Monoclinic Li4Zn4AsP3 from first principles

Li4Zn4AsP3 was modelled from LiZnAs (P63mc) by replacing 75% of the As by P in an ordered pattern.

Method
Structure relaxed by HSE06 in our DFT code. Relaxed separately: r2SCAN (our DFT code) and the machine-learned potential MACE-MPA-0+D3(BJ).

Computing times, on virtual CPUs of a shared AMD EPYC server
Method | k-points | One run
HSE06 (our DFT code) | 4×4×4 | 84 s on 2 CPUs
r2SCAN (our DFT code) | 6×6×6 | 2.5 min on 1 CPU
r2SCAN+D3(BJ)-ATM (our DFT code) | 6×6×6 | 86 s on 1 CPU
MACE-MPA-0+D3(BJ) | n/a | under 1 s on 1 CPU
One run is the wall time to compute the 12-atom cell from scratch, at fixed geometry with those k-points, plus any analysis of its bands, orbitals and charges, which differs between methods. Semilocal runs correct the energies, forces and stresses of HSE06 (our DFT code) for a coarse k-mesh, and a single run's time leaves them out.

The formation energy's elemental references include orthorhombic P. The HSE06 k-mesh is coarse, which can put its gap about 0.05 eV off.

Structure
The crystal is monoclinic (Cm). Its primitive cell in extended XYZ format, in Å:
12
Lattice="-4.0498 0 0 0 7.0152 0.0003 2.0249 -3.5078 -6.5912" pbc="T T T"
Li 0 -0.025 -0.147
Li -2.025 3.533 -0.027
Li -2.025 3.534 -3.383
Li 0 -0.028 -3.348
Zn -2.025 -1.229 -5.218
Zn 0 2.401 -5.248
Zn 0 4.658 -1.9
Zn -2.025 1.187 -1.875
P -2.025 5.848 -1.155
P 0 2.334 -1.108
P 0 -2.339 -4.41
As -2.025 1.171 -4.45

Stability
At 0 K, HSE06 finds no imaginary vibration at the zone centre. Its HSE06 energy of mixing from LiZnAs and LiZnP in the P63mc structure is +3 meV/atom.

Properties
Band gap (eV): HSE06 gives 1.82, r2SCAN gives 1.53
Formation energy (eV/atom): HSE06 gives −0.590, r2SCAN gives −0.605, MACE-MPA-0+D3(BJ) gives −0.535
Volume per atom (Å³): HSE06 gives 15.60, r2SCAN gives 15.37, MACE-MPA-0+D3(BJ) gives 15.04
Bulk modulus (GPa): MACE-MPA-0+D3(BJ) gives 77

vdW-DF2 typically makes a semiconductor's gap 1.0 eV too narrow. VdW-DF2 in the program VASP disagrees on the band gap, giving 0.49 eV. Local-orbital PBEsol in the program SIESTA disagrees on the band gap, giving 0.92 eV.